Relaxed structures: MgHf2Au3

Hydrostatic pressure was applied to MgHf2Au3. The atoms and the lattice relaxed at each pressure.

MgHf2Au3 (P4/mmm), relaxed in optB86b-vdW (VASP):
{"group": "P4/mmm", "cell": {"a": 3.164, "c": 11.108}, "sites": [["Au", "1d", 0.5, 0.5, 0.5], ["Au", "2h", 0.5, 0.5, 0.1597], ["Hf", "2g", 0, 0, 0.3274], ["Mg", "1a", 0, 0, 0]]}

MgHf2Au3 (P4/mmm), relaxed in N12 (VASP):
{"group": "P4/mmm", "cell": {"a": 3.147, "c": 11.117}, "sites": [["Au", "1d", 0.5, 0.5, 0.5], ["Au", "2h", 0.5, 0.5, 0.1609], ["Hf", "2g", 0, 0, 0.3277], ["Mg", "1a", 0, 0, 0]]}

MgHf2Au3 (P4/mmm), relaxed in revTPSS (VASP):
{"group": "P4/mmm", "cell": {"a": 3.137, "c": 11.144}, "sites": [["Au", "1d", 0.5, 0.5, 0.5], ["Au", "2h", 0.5, 0.5, 0.1607], ["Hf", "2g", 0, 0, 0.3279], ["Mg", "1a", 0, 0, 0]]}

MgHf2Au3 (P4/mmm), relaxed in HSE06 (our DFT code):
{"group": "P4/mmm", "cell": {"a": 3.192, "c": 11.134}, "sites": [["Au", "1d", 0.5, 0.5, 0.5], ["Au", "2h", 0.5, 0.5, 0.1608], ["Hf", "2g", 0, 0, 0.3259], ["Mg", "1a", 0, 0, 0]]}

MgHf2Au3 (P4/mmm), at 2.5 GPa, relaxed in r2SCAN (our DFT code):
{"group": "P4/mmm", "cell": {"a": 3.145, "c": 11.088}, "sites": [["Au", "1d", 0.5, 0.5, 0.5], ["Au", "2h", 0.5, 0.5, 0.1577], ["Hf", "2g", 0, 0, 0.3265], ["Mg", "1a", 0, 0, 0]]}

MgHf2Au3 (P4/mmm), at 2.5 GPa, relaxed in PBEsol (our DFT code):
{"group": "P4/mmm", "cell": {"a": 3.108, "c": 11.127}, "sites": [["Au", "1d", 0.5, 0.5, 0.5], ["Au", "2h", 0.5, 0.5, 0.1582], ["Hf", "2g", 0, 0, 0.327], ["Mg", "1a", 0, 0, 0]]}

MgHf2Au3 (P4/mmm), at 2.5 GPa, relaxed in HSE06 (our DFT code):
{"group": "P4/mmm", "cell": {"a": 3.164, "c": 11.093}, "sites": [["Au", "1d", 0.5, 0.5, 0.5], ["Au", "2h", 0.5, 0.5, 0.1586], ["Hf", "2g", 0, 0, 0.3255], ["Mg", "1a", 0, 0, 0]]}

MgHf2Au3 (P4/mmm), at 5 GPa, relaxed in r2SCAN (our DFT code):
{"group": "P4/mmm", "cell": {"a": 3.121, "c": 11.055}, "sites": [["Au", "1d", 0.5, 0.5, 0.5], ["Au", "2h", 0.5, 0.5, 0.156], ["Hf", "2g", 0, 0, 0.3261], ["Mg", "1a", 0, 0, 0]]}

MgHf2Au3 (P4/mmm), at 5 GPa, relaxed in PBEsol (our DFT code):
{"group": "P4/mmm", "cell": {"a": 3.081, "c": 11.117}, "sites": [["Au", "1d", 0.5, 0.5, 0.5], ["Au", "2h", 0.5, 0.5, 0.1567], ["Hf", "2g", 0, 0, 0.3266], ["Mg", "1a", 0, 0, 0]]}

MgHf2Au3 (P4/mmm), at 5 GPa, relaxed in HSE06 (our DFT code):
{"group": "P4/mmm", "cell": {"a": 3.14, "c": 11.052}, "sites": [["Au", "1d", 0.5, 0.5, 0.5], ["Au", "2h", 0.5, 0.5, 0.1569], ["Hf", "2g", 0, 0, 0.3252], ["Mg", "1a", 0, 0, 0]]}

MgHf2Au3 (P4/mmm), at 7.5 GPa, relaxed in r2SCAN (our DFT code):
{"group": "P4/mmm", "cell": {"a": 3.099, "c": 11.026}, "sites": [["Au", "1d", 0.5, 0.5, 0.5], ["Au", "2h", 0.5, 0.5, 0.1546], ["Hf", "2g", 0, 0, 0.3257], ["Mg", "1a", 0, 0, 0]]}

MgHf2Au3 (P4/mmm), at 7.5 GPa, relaxed in PBEsol (our DFT code):
{"group": "P4/mmm", "cell": {"a": 3.057, "c": 11.103}, "sites": [["Au", "1d", 0.5, 0.5, 0.5], ["Au", "2h", 0.5, 0.5, 0.1555], ["Hf", "2g", 0, 0, 0.3263], ["Mg", "1a", 0, 0, 0]]}

MgHf2Au3 (P4/mmm), at 7.5 GPa, relaxed in HSE06 (our DFT code):
{"group": "P4/mmm", "cell": {"a": 3.12, "c": 11.003}, "sites": [["Au", "1d", 0.5, 0.5, 0.5], ["Au", "2h", 0.5, 0.5, 0.1554], ["Hf", "2g", 0, 0, 0.3251], ["Mg", "1a", 0, 0, 0]]}

MgHf2Au3 (P4/mmm), at 10 GPa, relaxed in r2SCAN (our DFT code):
{"group": "P4/mmm", "cell": {"a": 3.077, "c": 11.003}, "sites": [["Au", "1d", 0.5, 0.5, 0.5], ["Au", "2h", 0.5, 0.5, 0.1535], ["Hf", "2g", 0, 0, 0.3255], ["Mg", "1a", 0, 0, 0]]}

MgHf2Au3 (P4/mmm), at 10 GPa, relaxed in PBEsol (our DFT code):
{"group": "P4/mmm", "cell": {"a": 3.037, "c": 11.08}, "sites": [["Au", "1d", 0.5, 0.5, 0.5], ["Au", "2h", 0.5, 0.5, 0.1544], ["Hf", "2g", 0, 0, 0.3261], ["Mg", "1a", 0, 0, 0]]}

MgHf2Au3 (P4/mmm), at 10 GPa, relaxed in optB86b-vdW (VASP):
{"group": "P4/mmm", "cell": {"a": 3.064, "c": 11.027}, "sites": [["Au", "1d", 0.5, 0.5, 0.5], ["Au", "2h", 0.5, 0.5, 0.154], ["Hf", "2g", 0, 0, 0.3259], ["Mg", "1a", 0, 0, 0]]}

MgHf2Au3 (P4/mmm), at 10 GPa, relaxed in N12 (VASP):
{"group": "P4/mmm", "cell": {"a": 3.039, "c": 11.075}, "sites": [["Au", "1d", 0.5, 0.5, 0.5], ["Au", "2h", 0.5, 0.5, 0.1548], ["Hf", "2g", 0, 0, 0.3262], ["Mg", "1a", 0, 0, 0]]}

MgHf2Au3 (P4/mmm), at 10 GPa, relaxed in revTPSS (VASP):
{"group": "P4/mmm", "cell": {"a": 3.038, "c": 11.081}, "sites": [["Au", "1d", 0.5, 0.5, 0.5], ["Au", "2h", 0.5, 0.5, 0.1552], ["Hf", "2g", 0, 0, 0.3264], ["Mg", "1a", 0, 0, 0]]}

MgHf2Au3 (P4/mmm), at 10 GPa, relaxed in HSE06 (our DFT code):
{"group": "P4/mmm", "cell": {"a": 3.1, "c": 10.966}, "sites": [["Au", "1d", 0.5, 0.5, 0.5], ["Au", "2h", 0.5, 0.5, 0.1542], ["Hf", "2g", 0, 0, 0.325], ["Mg", "1a", 0, 0, 0]]}
